Relaxed structures: Co3Cu3Sn2

In Co3Cu3Sn2, every Co atom was replaced by Ni, Pd or Au. Each began in the structure of Co3Cu3Sn2, and the atoms and the lattice relaxed within its symmetry.

Co3Cu3Sn2 (R-3m), spin-polarized, relaxed in PW91 (SIESTA):
{"group": "R-3m", "cell": {"a": 4.318, "c": 20.727}, "sites": [["Co", "3a", 0, 0, 0], ["Co", "6c", 0, 0, 0.1185], ["Cu", "3b", 0, 0, 0.5], ["Cu", "6c", 0, 0, 0.3749], ["Sn", "6c", 0, 0, 0.2456]]}

Ni3Cu3Sn2 (R-3m), unstable to distortion according to a learned potential, relaxed in LAK (VASP):
{"group": "R-3m", "cell": {"a": 4.272, "c": 21.156}, "sites": [["Cu", "3b", 0, 0, 0.5], ["Cu", "6c", 0, 0, 0.3733], ["Ni", "3a", 0, 0, 0], ["Ni", "6c", 0, 0, 0.1241], ["Sn", "6c", 0, 0, 0.2471]]}

Ni3Cu3Sn2 (R-3m), unstable to distortion according to a learned potential, relaxed in PW91 (SIESTA):
{"group": "R-3m", "cell": {"a": 4.259, "c": 21.149}, "sites": [["Cu", "3b", 0, 0, 0.5], ["Cu", "6c", 0, 0, 0.3729], ["Ni", "3a", 0, 0, 0], ["Ni", "6c", 0, 0, 0.1247], ["Sn", "6c", 0, 0, 0.2473]]}

Pd3Cu3Sn2 (R-3m), unstable to distortion according to a learned potential, relaxed in PW91 (SIESTA):
{"group": "R-3m", "cell": {"a": 4.421, "c": 22.116}, "sites": [["Cu", "3b", 0, 0, 0.5], ["Cu", "6c", 0, 0, 0.3769], ["Pd", "3a", 0, 0, 0], ["Pd", "6c", 0, 0, 0.1283], ["Sn", "6c", 0, 0, 0.2527]]}

Au3Cu3Sn2 (R-3m), unstable to distortion according to a learned potential, relaxed in PBE (VASP):
{"group": "R-3m", "cell": {"a": 4.589, "c": 22.833}, "sites": [["Au", "3a", 0, 0, 0], ["Au", "6c", 0, 0, 0.1294], ["Cu", "3b", 0, 0, 0.5], ["Cu", "6c", 0, 0, 0.3786], ["Sn", "6c", 0, 0, 0.2561]]}

Au3Cu3Sn2 (R-3m), unstable to distortion according to a learned potential, relaxed in LAK (VASP):
{"group": "R-3m", "cell": {"a": 4.639, "c": 23.167}, "sites": [["Au", "3a", 0, 0, 0], ["Au", "6c", 0, 0, 0.1295], ["Cu", "3b", 0, 0, 0.5], ["Cu", "6c", 0, 0, 0.379], ["Sn", "6c", 0, 0, 0.2554]]}

Au3Cu3Sn2 (R-3m), unstable to distortion according to a learned potential, relaxed in PW91 (SIESTA):
{"group": "R-3m", "cell": {"a": 4.602, "c": 22.96}, "sites": [["Au", "3a", 0, 0, 0], ["Au", "6c", 0, 0, 0.13], ["Cu", "3b", 0, 0, 0.5], ["Cu", "6c", 0, 0, 0.3799], ["Sn", "6c", 0, 0, 0.2571]]}

Pd3Cu3Sn2 (R-3m), held on the lattice of Co3Cu3Sn2, relaxed in PBE (VASP):
{"group": "R-3m", "cell": {"a": 4.296, "c": 20.715}, "sites": [["Cu", "3b", 0, 0, 0.5], ["Cu", "6c", 0, 0, 0.3807], ["Pd", "3a", 0, 0, 0], ["Pd", "6c", 0, 0, 0.1291], ["Sn", "6c", 0, 0, 0.2558]]}

Pd3Cu3Sn2 (R-3m), held on the lattice of Co3Cu3Sn2, relaxed in PW91 (SIESTA):
{"group": "R-3m", "cell": {"a": 4.318, "c": 20.726}, "sites": [["Cu", "3b", 0, 0, 0.5], ["Cu", "6c", 0, 0, 0.3804], ["Pd", "3a", 0, 0, 0], ["Pd", "6c", 0, 0, 0.1291], ["Sn", "6c", 0, 0, 0.2553]]}
